Orthorhombic MgPtPd4 from first principles

The starting structure is a calculated one from the Alexandria database (agm005736508).

Method
We optimised the atoms and lattice with plane-wave r2SCAN in our DFT code, keeping the symmetry. We then ran the hybrid HSE06 (our DFT code) on the result. For comparison we relaxed it with PBEsol (our DFT code) and the machine-learned potential MACE-MPA-0.

Computing times, on virtual CPUs of a shared Intel Xeon server
Method | k-points | One run
r2SCAN (our DFT code) | 10×10×9 | 98 s on 1 CPU
r2SCAN (VASP) | 10×10×9 | not given
PBEsol (our DFT code) | 10×10×9 | 97 s on 1 CPU
r2SCAN+SOC (our DFT code) | 10×10×9 | 2.2 min on 2 CPUs
HSE06 (our DFT code) | 10×10×9 | 53 s on 12 CPUs
HISS (our DFT code) | 10×10×9 | 53 s on 12 CPUs
MACE-MPA-0 | n/a | under 1 s on 1 CPU
PBEsol+DMFT (w2dynamics) | 10×8×10 | not given
One run is the wall time to compute the 6-atom cell from scratch, at fixed geometry with those k-points, plus any analysis of its bands, orbitals and charges, which differs between methods. DMFT's k-points and times are for primitive cells, which can have fewer atoms, and one run covers its bands and all the iterations of its loop.

HSE06 tends to make a metal's bands too wide and its moments too large, so a GGA is often nearer to measurement. The density of states is a broadened average over interpolated bands, and can be 20% or more from the value at the Fermi level itself.

Properties
Property | r2SCAN | HSE06 | PBEsol | MACE-MPA-0
Formation energy (eV/atom) | −0.372 | n/a | −0.348 | −0.368
Volume per atom (Å³) | 15.06 | n/a | 14.76 | 15.58
Bulk modulus (GPa) | n/a | n/a | 182 | 137
Density of states at E_F (states/eV per atom) | 0.96 | 0.71 | 1.01 | n/a
Shear modulus (GPa) | n/a | n/a | 66 | 51
Debye temperature from elasticity (K) | n/a | n/a | 317 | 283
Highest phonon at Γ (cm⁻¹) | n/a | n/a | 280 | 248

It has no band gap in r2SCAN, and the states at the Fermi level are mainly Pd d and Pt d. It has none in HSE06 or HISS either. The force field EAM disagrees on the highest TO phonon at Γ, giving 358 cm⁻¹. Dynamical mean-field theory (PBEsol+DMFT in w2dynamics; U = 5.1 eV and J = 0.7 eV on Pd d) describes the paramagnet at 600 K. Such results depend on U and J. The paramagnet is a Fermi liquid. It has a mass enhancement of 1.1 and no large unscreened d moment.

Stability
At 0 K, PBEsol finds no imaginary vibration at the zone centre.

Structure
data_MgPtPd4
_symmetry_space_group_name_H-M 'Cmmm'
_symmetry_Int_Tables_number 65
_cell_length_a 3.921
_cell_length_b 11.708
_cell_length_c 3.936
_cell_angle_alpha 90
_cell_angle_beta 90
_cell_angle_gamma 90
loop_
_atom_site_label
_atom_site_fract_x
_atom_site_fract_y
_atom_site_fract_z
Mg1 0 0 0
Pd1 0 0.3356 0
Pd2 0 0.167 0.5
Pt1 0 0.5 0.5